Fe2Ga2Te5 (P-3m1)

Fe2Ga2Te5 was built from Fe2Ga2S5 (P-3m1) by replacing S by Te.

How was it computed?
r2SCAN+rVV10: meta-GGA DFT (our DFT code), gave the structure
rVV10: plane-wave DFT (our DFT code), relaxed for itself

Computing times, on virtual CPUs of a shared AMD EPYC server
Method | k-points | One run
r2SCAN+rVV10 (our DFT code) | 9×9×2 | 78 s on 2 CPUs
r2SCAN+rVV10 (VASP) | 9×9×2 | not given
rVV10 (our DFT code) | 9×9×2 | 73 s on 1 CPU
r2SCAN+rVV10 (our DFT code, second run) | 9×9×2 | 76 s on 2 CPUs
HSE06 (VASP) | 5×5×1 | not given
PBEsol+DMFT (w2dynamics) | 10×10×2 | not given
One run is the wall time to compute the 9-atom cell from scratch, at fixed geometry with those k-points, plus any analysis of its bands, orbitals and charges, which differs between methods. DMFT's k-points and times are for primitive cells, which can have fewer atoms, and one run covers its bands and all the iterations of its loop.

r2SCAN+rVV10 tends to overstate a metal's moments. The density of states is a broadened average over interpolated bands, and can be 20% or more from the value at the Fermi level itself. Bulk Fe2Ga2Te5 was computed with parallel spins. At its relaxed geometry under rVV10, the lower of two antiparallel starts ends about 35 meV per magnetic atom lower, so the moment, gap and stability given are not the ground state's. That test may not hold for r2SCAN+rVV10, which finds much larger moments. A review of the runs doubts the band gap from r2SCAN+rVV10 (our DFT code) and r2SCAN+rVV10 (our DFT code, second run), as the run may have ended in a false, metastable or unconverged electronic or spin state.

Where are the atoms?
The crystal is trigonal (P-3m1). Its primitive cell in POSCAR format:
Fe2Ga2Te5
1.0
4.072 0 0
-2.036 3.5264 0
0 0 17.1355
Te Fe Ga
5 2 2
Direct
0 0 0
0.3333 0.6667 0.3982
0.6667 0.3333 0.6018
0.3333 0.6667 0.8241
0.6667 0.3333 0.1759
0.3333 0.6667 0.0967
0.6667 0.3333 0.9033
0.3333 0.6667 0.6745
0.6667 0.3333 0.3255

What does the calculation predict?
Property | Method and value
Formation energy (eV/atom) | r2SCAN+rVV10 gives −0.116, rVV10 gives 0.001
Spin moment per atom (μB) | r2SCAN+rVV10 gives 0.81, rVV10 gives 0.60
Volume per atom (Å³) | r2SCAN+rVV10 gives 27.34, rVV10 gives 27.66
Density of states at E_F (states/eV per atom) | r2SCAN+rVV10 gives 0.68, rVV10 gives 1.08

It has no band gap in r2SCAN+rVV10, and the states at the Fermi level are mainly Fe d. LDA in the program VASP disagrees on the spin moment per atom, giving 0.31 μB. Local-orbital LDA in the program GPAW disagrees on the density of states at E_F, giving 1.42 states/eV per atom. Local-orbital LDA in the program CP2K has no result, as it didn't converge within the allowed steps. The hybrid HSE06 in our DFT code has no result, as its electronic state failed the program's own checks. Dynamical mean-field theory (PBEsol+DMFT in w2dynamics; U = 7.2 eV and J = 0.82 eV on Fe d; a static U of 2 eV on Te p) describes the paramagnet at 600 K. Such results depend on U and J, and some true Mott insulators stay metals. The paramagnet is a bad metal, in which d electrons of Fe scatter too strongly to form quasiparticles, so it has no mass enhancement. It has unscreened d moments of up to 3.8 μB.